Relaxed structures: Ca2SnO4

Films of Ca2SnO4 with (010) faces were cut to different thicknesses. Each has the bulk's composition, and bare surfaces. The in-plane lattice was held at the bulk's, and all atoms relaxed.

The (010) surface of Ca2SnO4 (Pbam), 4.8 Å film, relaxed in PBEsol (VASP):
7
Lattice="3.2696 0 0 0 5.7392 0 0 0 16.7688" pbc="T T F"
O 0 4.715 6.621
Ca 1.635 3.373 6.798
O 1.635 1.329 7.847
Sn 0 0 8.384
O 1.635 4.41 8.922
Ca 1.635 2.367 9.971
O 0 1.024 10.148

The (010) surface of Ca2SnO4 (Pbam), 14.5 Å film, relaxed in PBEsol (VASP):
21
Lattice="3.2696 0 0 0 5.7392 0 0 0 26.4317" pbc="T T F"
O 0 4.727 6.575
Ca 1.635 3.384 6.838
O 1.635 1.361 7.891
Sn 0 0.025 8.318
O 1.635 4.463 8.908
O 0 0.802 10.215
Ca 1.635 2.464 10.174
O 0 3.669 11.347
Ca 1.635 5.341 11.424
O 1.635 1.562 12.721
Sn 0 2.87 13.216
O 1.635 4.177 13.711
Ca 1.635 0.398 15.008
O 0 2.07 15.085
O 0 4.937 16.217
Ca 1.635 3.275 16.258
O 1.635 1.276 17.524
Sn 0 5.714 18.114
O 1.635 4.378 18.541
Ca 1.635 2.355 19.593
O 0 1.012 19.857
